Relaxed structures: Ba2ZrNbO6

One point defect at a time was put into Ba2ZrNbO6: O vacancy (next to 1 Nb and 1 Zr); Ba vacancy; Li interstitial. The perfect cell has 30 atoms. Its lattice was held, and the atoms relaxed.

A neutral O vacancy (next to 1 Nb and 1 Zr) in Ba2ZrNbO6 (P4/mmm), 30-atom cell, relaxed in PBE:
{"group": "Cmm2", "cell": {"a": 5.899, "b": 17.698, "c": 8.365}, "sites": [["Ba", "2b", 0, 0.5, 0.2829], ["Ba", "2b", 0, 0.5, 0.7908], ["Ba", "4e", 0, 0.1677, 0.7896], ["Ba", "4e", 0, 0.1678, 0.2834], ["Nb", "2a", 0, 0, 0.0388], ["Nb", "4e", 0, 0.3337, 0.0362], ["O", "2a", 0, 0, 0.7885], ["O", "4c", 0.25, 0.25, 0.0323], ["O", "4c", 0.25, 0.25, 0.5404], ["O", "4e", 0, 0.3309, 0.2809], ["O", "4e", 0, 0.3359, 0.7903], ["O", "8f", 0.2484, 0.0829, 0.5302], ["O", "8f", 0.2492, 0.083, 0.0398], ["Zr", "2a", 0, 0, 0.5417], ["Zr", "4e", 0, 0.3335, 0.5357]]}

A neutral Ba vacancy in Ba2ZrNbO6 (P4/mmm), 30-atom cell, relaxed in PBE:
{"group": "Cmm2", "cell": {"a": 5.899, "b": 17.698, "c": 8.365}, "sites": [["Ba", "2b", 0, 0.5, 0.7846], ["Ba", "4e", 0, 0.1662, 0.2785], ["Ba", "4e", 0, 0.1679, 0.783], ["Nb", "2a", 0, 0, 0.0363], ["Nb", "4e", 0, 0.3368, 0.0352], ["O", "2a", 0, 0, 0.2743], ["O", "2a", 0, 0, 0.8026], ["O", "4c", 0.25, 0.25, 0.0385], ["O", "4c", 0.25, 0.25, 0.5354], ["O", "4e", 0, 0.3293, 0.276], ["O", "4e", 0, 0.3312, 0.7985], ["O", "8f", 0.2426, 0.0853, 0.552], ["O", "8f", 0.2483, 0.0855, 0.0311], ["Zr", "2a", 0, 0, 0.5228], ["Zr", "4e", 0, 0.3363, 0.5273]]}

A neutral Li interstitial in Ba2ZrNbO6 (P4/mmm), 30-atom cell, relaxed in PBE:
{"group": "Cmmm", "cell": {"a": 5.899, "b": 17.698, "c": 8.365}, "sites": [["Ba", "4l", 0, 0.5, 0.2079], ["Ba", "8n", 0, 0.1667, 0.2441], ["Li", "2c", 0, 0.5, 0.5], ["Nb", "2a", 0, 0, 0], ["Nb", "4i", 0, 0.3311, 0], ["O", "4e", 0.25, 0.25, 0], ["O", "4f", 0.25, 0.25, 0.5], ["O", "4k", 0, 0, 0.2451], ["O", "8n", 0, 0.3326, 0.2456], ["O", "8p", 0.2494, 0.084, 0], ["O", "8q", 0.2384, 0.4207, 0.5], ["Zr", "2d", 0, 0, 0.5], ["Zr", "4j", 0, 0.3323, 0.5]]}
